Relaxed structures: La2Y3ScO9

In La2Y3ScO9, every O atom was replaced by S or Se. Each began in the structure of La2Y3ScO9, and the atoms and the lattice relaxed within its symmetry.

La2Y3ScO9 (P3m1), unstable to distortion according to a learned potential, relaxed in PBEsol (Quantum ESPRESSO):
{"group": "P3m1", "cell": {"a": 3.701, "c": 17.425}, "sites": [["La", "1b", "1/3", "2/3", 0.4136], ["La", "1c", "2/3", "1/3", 0.9273], ["O", "1a", 0, 0, 0.0117], ["O", "1a", 0, 0, 0.3202], ["O", "1a", 0, 0, 0.6669], ["O", "1b", "1/3", "2/3", 0.206], ["O", "1b", "1/3", "2/3", 0.5534], ["O", "1b", "1/3", "2/3", 0.8813], ["O", "1c", "2/3", "1/3", 0.1119], ["O", "1c", "2/3", "1/3", 0.4553], ["O", "1c", "2/3", "1/3", 0.7817], ["Sc", "1b", "1/3", "2/3", 0.0891], ["Y", "1b", "1/3", "2/3", 0.7511], ["Y", "1c", "2/3", "1/3", 0.2412], ["Y", "1c", "2/3", "1/3", 0.5893]]}

La2Y3ScO9 (P3m1), unstable to distortion according to a learned potential, relaxed in r2SCAN (VASP):
{"group": "P3m1", "cell": {"a": 3.718, "c": 17.644}, "sites": [["La", "1b", "1/3", "2/3", 0.4139], ["La", "1c", "2/3", "1/3", 0.9269], ["O", "1a", 0, 0, 0.0117], ["O", "1a", 0, 0, 0.3202], ["O", "1a", 0, 0, 0.6669], ["O", "1b", "1/3", "2/3", 0.206], ["O", "1b", "1/3", "2/3", 0.5535], ["O", "1b", "1/3", "2/3", 0.8813], ["O", "1c", "2/3", "1/3", 0.1124], ["O", "1c", "2/3", "1/3", 0.455], ["O", "1c", "2/3", "1/3", 0.7815], ["Sc", "1b", "1/3", "2/3", 0.0892], ["Y", "1b", "1/3", "2/3", 0.7511], ["Y", "1c", "2/3", "1/3", 0.2412], ["Y", "1c", "2/3", "1/3", 0.5892]]}

La2Y3ScS9 (P3m1), unstable to distortion according to a learned potential, relaxed in PBEsol (Quantum ESPRESSO):
{"group": "P3m1", "cell": {"a": 4.385, "c": 20.714}, "sites": [["La", "1b", "1/3", "2/3", 0.4089], ["La", "1c", "2/3", "1/3", 0.9302], ["S", "1a", 0, 0, 0.0117], ["S", "1a", 0, 0, 0.3227], ["S", "1a", 0, 0, 0.668], ["S", "1b", "1/3", "2/3", 0.2073], ["S", "1b", "1/3", "2/3", 0.551], ["S", "1b", "1/3", "2/3", 0.8815], ["S", "1c", "2/3", "1/3", 0.1101], ["S", "1c", "2/3", "1/3", 0.4552], ["S", "1c", "2/3", "1/3", 0.7854], ["Sc", "1b", "1/3", "2/3", 0.0847], ["Y", "1b", "1/3", "2/3", 0.7486], ["Y", "1c", "2/3", "1/3", 0.2441], ["Y", "1c", "2/3", "1/3", 0.5904]]}

La2Y3ScS9 (P3m1), unstable to distortion according to a learned potential, relaxed in r2SCAN (VASP):
{"group": "P3m1", "cell": {"a": 4.409, "c": 21.427}, "sites": [["La", "1b", "1/3", "2/3", 0.4095], ["La", "1c", "2/3", "1/3", 0.9289], ["S", "1a", 0, 0, 0.0111], ["S", "1a", 0, 0, 0.3227], ["S", "1a", 0, 0, 0.6675], ["S", "1b", "1/3", "2/3", 0.2072], ["S", "1b", "1/3", "2/3", 0.5506], ["S", "1b", "1/3", "2/3", 0.881], ["S", "1c", "2/3", "1/3", 0.1127], ["S", "1c", "2/3", "1/3", 0.4547], ["S", "1c", "2/3", "1/3", 0.7849], ["Sc", "1b", "1/3", "2/3", 0.0863], ["Y", "1b", "1/3", "2/3", 0.7489], ["Y", "1c", "2/3", "1/3", 0.2443], ["Y", "1c", "2/3", "1/3", 0.5897]]}

La2Y3ScSe9 (P3m1), unstable to distortion according to a learned potential, relaxed in PBEsol (Quantum ESPRESSO):
{"group": "P3m1", "cell": {"a": 4.553, "c": 21.921}, "sites": [["La", "1b", "1/3", "2/3", 0.4074], ["La", "1c", "2/3", "1/3", 0.9311], ["Sc", "1b", "1/3", "2/3", 0.0833], ["Se", "1a", 0, 0, 0.0114], ["Se", "1a", 0, 0, 0.3233], ["Se", "1a", 0, 0, 0.668], ["Se", "1b", "1/3", "2/3", 0.2068], ["Se", "1b", "1/3", "2/3", 0.5498], ["Se", "1b", "1/3", "2/3", 0.8806], ["Se", "1c", "2/3", "1/3", 0.1114], ["Se", "1c", "2/3", "1/3", 0.4559], ["Se", "1c", "2/3", "1/3", 0.7864], ["Y", "1b", "1/3", "2/3", 0.7472], ["Y", "1c", "2/3", "1/3", 0.246], ["Y", "1c", "2/3", "1/3", 0.5914]]}

La2Y3ScSe9 (P3m1), unstable to distortion according to a learned potential, relaxed in r2SCAN (VASP):
{"group": "P3m1", "cell": {"a": 4.574, "c": 22.748}, "sites": [["La", "1b", "1/3", "2/3", 0.4078], ["La", "1c", "2/3", "1/3", 0.93], ["Sc", "1b", "1/3", "2/3", 0.0853], ["Se", "1a", 0, 0, 0.011], ["Se", "1a", 0, 0, 0.323], ["Se", "1a", 0, 0, 0.6676], ["Se", "1b", "1/3", "2/3", 0.2067], ["Se", "1b", "1/3", "2/3", 0.5497], ["Se", "1b", "1/3", "2/3", 0.8805], ["Se", "1c", "2/3", "1/3", 0.1139], ["Se", "1c", "2/3", "1/3", 0.4548], ["Se", "1c", "2/3", "1/3", 0.7857], ["Y", "1b", "1/3", "2/3", 0.7477], ["Y", "1c", "2/3", "1/3", 0.2457], ["Y", "1c", "2/3", "1/3", 0.5907]]}
